Relaxed structures: Ba2Pt5Pd5

Biaxial strain was applied to Ba2Pt5Pd5 in the (001) plane. Positive strain is tensile. Indices refer to the conventional cell of the ordered crystal (Cmmm). On the hexagonal axes of the simpler crystal in which Pd and Pt aren't told apart, (001) is of the type {0001}. The atoms and the rest of the lattice relaxed, so that the only stress is the imposed one.

Ba2Pt5Pd5 (Cmmm), -0.75% biaxial strain in the (001) plane, relaxed in PBEsol (Quantum ESPRESSO):
{"group": "Cmmm", "cell": {"a": 5.382, "b": 9.384, "c": 8.798}, "sites": [["Ba", "4k", 0, 0, 0.2499], ["Pd", "2b", 0, 0.5, 0], ["Pd", "8n", 0, 0.3321, 0.2499], ["Pt", "2c", 0, 0.5, 0.5], ["Pt", "4e", 0.25, 0.25, 0], ["Pt", "4f", 0.25, 0.25, 0.5]]}

Ba2Pt5Pd5 (Cmmm), -1.5% biaxial strain in the (001) plane, relaxed in PBEsol (Quantum ESPRESSO):
{"group": "Cmmm", "cell": {"a": 5.342, "b": 9.313, "c": 8.848}, "sites": [["Ba", "4k", 0, 0, 0.2498], ["Pd", "2b", 0, 0.5, 0], ["Pd", "8n", 0, 0.332, 0.2499], ["Pt", "2c", 0, 0.5, 0.5], ["Pt", "4e", 0.25, 0.25, 0], ["Pt", "4f", 0.25, 0.25, 0.5]]}

Ba2Pt5Pd5 (Cmmm), -2.25% biaxial strain in the (001) plane, relaxed in PBEsol (Quantum ESPRESSO) (doubtful):
{"group": "Cmmm", "cell": {"a": 5.301, "b": 9.242, "c": 8.898}, "sites": [["Ba", "4k", 0, 0, 0.2498], ["Pd", "2b", 0, 0.5, 0], ["Pd", "8n", 0, 0.332, 0.2499], ["Pt", "2c", 0, 0.5, 0.5], ["Pt", "4e", 0.25, 0.25, 0], ["Pt", "4f", 0.25, 0.25, 0.5]]}

Ba2Pt5Pd5 (Cmmm), -2.25% biaxial strain in the (001) plane, other dimensions held, relaxed in PBEsol (Quantum ESPRESSO):
{"group": "Cmmm", "cell": {"a": 5.301, "b": 9.242, "c": 8.749}, "sites": [["Ba", "4k", 0, 0, 0.2496], ["Pd", "2b", 0, 0.5, 0], ["Pd", "8n", 0, 0.3324, 0.2498], ["Pt", "2c", 0, 0.5, 0.5], ["Pt", "4e", 0.25, 0.25, 0], ["Pt", "4f", 0.25, 0.25, 0.5]]}
